Relaxed structures: LaSbIn2O6

Hydrostatic pressure was applied to LaSbIn2O6. The atoms and the lattice relaxed at each pressure.

LaSbIn2O6 (P-3m1), at 1.5 GPa, relaxed in PBEsol (VASP):
{"group": "P-3m1", "cell": {"a": 3.731, "c": 12.328}, "sites": [["In", "2d", "1/3", "2/3", 0.2468], ["La", "1b", 0, 0, 0.5], ["O", "2c", 0, 0, 0.248], ["O", "2d", "1/3", "2/3", 0.0769], ["O", "2d", "1/3", "2/3", 0.4163], ["Sb", "1a", 0, 0, 0]]}

LaSbIn2O6 (P-3m1), at 3 GPa, relaxed in PBEsol (VASP):
{"group": "P-3m1", "cell": {"a": 3.721, "c": 12.272}, "sites": [["In", "2d", "1/3", "2/3", 0.2466], ["La", "1b", 0, 0, 0.5], ["O", "2c", 0, 0, 0.2478], ["O", "2d", "1/3", "2/3", 0.0766], ["O", "2d", "1/3", "2/3", 0.4163], ["Sb", "1a", 0, 0, 0]]}

LaSbIn2O6 (P-3m1), at 6 GPa, relaxed in PBEsol (VASP):
{"group": "P-3m1", "cell": {"a": 3.702, "c": 12.166}, "sites": [["In", "2d", "1/3", "2/3", 0.2464], ["La", "1b", 0, 0, 0.5], ["O", "2c", 0, 0, 0.2476], ["O", "2d", "1/3", "2/3", 0.076], ["O", "2d", "1/3", "2/3", 0.4164], ["Sb", "1a", 0, 0, 0]]}
